Relaxed structures: InGa5P6

One point defect at a time was put into InGa5P6: P vacancy (site 1 of 4); P vacancy (site 2 of 4); Ga vacancy (site 2 of 3). The perfect cell has 24 atoms. Its lattice was held, and the atoms relaxed.

A neutral P vacancy (site 1 of 4) in InGa5P6 (Pmm2), 24-atom cell, spin-polarized, relaxed in PBEsol (Quantum ESPRESSO):
23
Lattice="-3.8914 0 -5.5023 3.8914 0 -5.5023 0 -11.7027 0" pbc="T T T"
Ga 0.013 -9.841 -10.933
Ga -1.946 -7.892 -8.204
Ga -1.946 -3.824 -8.249
Ga -1.946 -0.006 -8.221
P 0.03 -11.666 -6.921
P 0.001 -7.999 -6.886
P 0.011 -3.769 -6.93
In 0.004 -5.865 -5.507
Ga 0.018 -1.878 -5.53
Ga -0.013 -9.841 -5.431
P -1.946 -1.792 -4.181
P 1.946 -9.793 -4.106
P 1.946 -1.912 -4.148
P -1.946 -5.92 -3.928
P 1.946 -5.869 -3.927
Ga -1.946 -11.407 -2.918
Ga -1.946 -8.115 -2.811
Ga -1.946 -3.783 -2.796
P -0.03 -11.666 -1.419
P -0.001 -7.999 -1.384
P -0.011 -3.769 -1.427
In -0.004 -5.865 -0.005
Ga -0.018 -1.878 -0.027

A neutral P vacancy (site 2 of 4) in InGa5P6 (Pmm2), 24-atom cell, relaxed in PBEsol (Quantum ESPRESSO):
{"group": "Amm2", "cell": {"a": 11.703, "b": 7.783, "c": 11.005}, "sites": [["Ga", "4c", 0.1265, 0, 0.5092], ["Ga", "4c", 0.1617, 0, 0.9972], ["Ga", "4d", 0, 0.2482, 0.2483], ["Ga", "8f", 0.3244, 0.2492, 0.2497], ["In", "2b", 0.5, 0, 0.5048], ["In", "2b", 0.5, 0, 0.999], ["P", "2a", 0, 0, 0.1238], ["P", "4c", 0.3074, 0, 0.6274], ["P", "4c", 0.3211, 0, 0.1273], ["P", "4e", 0.5, 0.2485, 0.3575], ["P", "8f", 0.16, 0.2477, 0.3781]]}

A neutral Ga vacancy (site 2 of 3) in InGa5P6 (Pmm2), 24-atom cell, relaxed in PBEsol (Quantum ESPRESSO):
{"group": "Amm2", "cell": {"a": 11.703, "b": 7.783, "c": 11.005}, "sites": [["Ga", "2a", 0, 0, 0.5008], ["Ga", "4c", 0.3168, 0, 0.0019], ["Ga", "4c", 0.3243, 0, 0.5008], ["Ga", "8f", 0.1563, 0.245, 0.2499], ["In", "4e", 0.5, 0.2484, 0.2515], ["P", "2b", 0.5, 0, 0.1046], ["P", "2b", 0.5, 0, 0.6079], ["P", "4c", 0.1447, 0, 0.1192], ["P", "4c", 0.1629, 0, 0.6304], ["P", "4d", 0, 0.2428, 0.884], ["P", "8f", 0.3197, 0.2489, 0.3777]]}
